Relaxed structures: Ag

Shear strain was applied to pure Ag between [0001] and [11-20]. The strain is the decrease of the right angle between them, in hundredths of a radian. Only the atoms relaxed in the strained cells.

Ag (P63/mmc), +1.5% shear strain between [0001] and [11-20], relaxed in r2SCAN (VASP):
{"group": "C2/c", "cell": {"a": 2.907, "b": 5.035, "c": 9.483, "beta": 90.86}, "sites": [["Ag", "4a", 0, 0, 0], ["Ag", "4e", 0, 0.3329, 0.75]]}

Ag (P63/mmc), +1.5% shear strain between [0001] and [11-20], relaxed in PBE (ABINIT):
{"group": "C2/c", "cell": {"a": 2.937, "b": 5.088, "c": 9.585, "beta": 90.86}, "sites": [["Ag", "4a", 0, 0, 0], ["Ag", "4e", 0, 0.3329, 0.75]]}

Ag (P63/mmc), +3% shear strain between [0001] and [11-20], relaxed in r2SCAN (VASP):
{"group": "C2/c", "cell": {"a": 2.907, "b": 5.035, "c": 9.483, "beta": 91.72}, "sites": [["Ag", "4a", 0, 0, 0], ["Ag", "4e", 0, 0.332, 0.75]]}

Ag (P63/mmc), +3% shear strain between [0001] and [11-20], relaxed in PBE (ABINIT):
{"group": "C2/c", "cell": {"a": 2.938, "b": 5.088, "c": 9.586, "beta": 91.72}, "sites": [["Ag", "4a", 0, 0, 0], ["Ag", "4e", 0, 0.3317, 0.75]]}

Ag (P63/mmc), +4.5% shear strain between [0001] and [11-20], relaxed in r2SCAN (VASP):
{"group": "C2/c", "cell": {"a": 2.907, "b": 5.035, "c": 9.485, "beta": 92.58}, "sites": [["Ag", "4a", 0, 0, 0], ["Ag", "4e", 0, 0.3303, 0.75]]}

Ag (P63/mmc), +4.5% shear strain between [0001] and [11-20], relaxed in PBE (ABINIT):
{"group": "C2/c", "cell": {"a": 2.938, "b": 5.088, "c": 9.587, "beta": 92.58}, "sites": [["Ag", "4a", 0, 0, 0], ["Ag", "4e", 0, 0.3303, 0.75]]}
